Relaxed structures: TaSiC2

Films of TaSiC2 with (11-20) faces were cut to different thicknesses. Each has the bulk's composition, and bare surfaces. Indices refer to the conventional cell of the ordered crystal (R3m). The in-plane lattice was held at the bulk's, and all atoms relaxed.

The (11-20) surface of TaSiC2 (R3m), 4.8 Å film, relaxed in r2SCAN (VASP):
12
Lattice="5.8327 -0.0046 0 -1.7545 5.2625 0 0 0 16.1899" pbc="T T F"
C 1.032 5.25 6.41
Ta 3.055 1.974 6.629
C 4.917 2.684 6.586
Si -0.544 4.442 6.842
C 0.083 0.068 8.095
Si -0.035 1.964 8.095
C 1.756 2.675 8.095
Ta 2.095 4.721 8.095
Si -0.544 4.442 9.348
Ta 3.055 1.974 9.56
C 4.917 2.684 9.604
C 1.032 5.25 9.78

The (11-20) surface of TaSiC2 (R3m), 6.4 Å film, relaxed in r2SCAN (VASP):
16
Lattice="5.8327 -0.0046 0 -1.7545 5.2625 0 0 0 17.7848" pbc="T T F"
C 1.056 5.161 6.459
Ta 3.053 1.89 6.6
C 4.876 2.735 6.682
Si -0.557 4.484 6.83
C 1.808 2.643 8.026
C 0.123 0.08 8.072
Si 0.005 1.974 8.061
Ta 2.156 4.697 8.141
Ta 3.033 2.066 9.644
C -0.755 2.711 9.713
Si -0.872 4.606 9.724
C 2.685 0.012 9.759
Si 0.32 1.853 10.955
C 5.753 0.104 11.103
Ta 2.176 4.521 11.185
C 1.933 2.53 11.325

The (11-20) surface of TaSiC2 (R3m), 8.0 Å film, relaxed in r2SCAN (VASP):
20
Lattice="5.8327 -0.0046 0 -1.7545 5.2625 0 0 0 19.3797" pbc="T T F"
C 1.023 5.177 6.421
Ta 3.049 1.912 6.576
C 4.883 2.701 6.689
Si -0.574 4.462 6.841
C 1.842 2.642 8.043
C 0.125 0.072 8.114
Si 0.027 1.97 8.092
Ta 2.14 4.689 8.055
Ta 3.042 2.039 9.69
C -0.74 2.663 9.69
Si -0.816 4.596 9.69
C 0.993 5.249 9.69
C 0.125 0.072 11.266
Si 0.027 1.97 11.288
C 1.842 2.642 11.337
Ta 2.14 4.689 11.324
Si -0.574 4.462 12.539
C 4.883 2.701 12.69
Ta 3.049 1.912 12.804
C 1.023 5.177 12.958

The (11-20) surface of TaSiC2 (R3m), 9.6 Å film, relaxed in r2SCAN (VASP):
24
Lattice="5.8327 -0.0046 0 -1.7545 5.2625 0 0 0 20.9747" pbc="T T F"
C 1.013 5.182 6.401
Ta 3.037 1.915 6.56
C 4.87 2.7 6.725
Si -0.56 4.457 6.878
C 1.807 2.647 8.013
Ta 2.137 4.687 8.042
C 0.128 0.066 8.142
Si 0.014 1.958 8.118
Ta 3.042 2.014 9.595
C -0.748 2.677 9.73
Si -0.792 4.603 9.715
C 1.04 5.226 9.712
C 0.129 0.046 11.245
Si 0.085 1.972 11.26
C 1.918 2.595 11.263
Ta 2.164 4.645 11.38
C -0.75 2.697 12.832
Ta 3.014 2.056 12.933
Si -0.863 4.59 12.856
C 2.684 0.016 12.962
Si 0.317 1.825 14.097
C 5.747 0.068 14.25
Ta 2.16 4.546 14.414
C 1.89 2.55 14.574
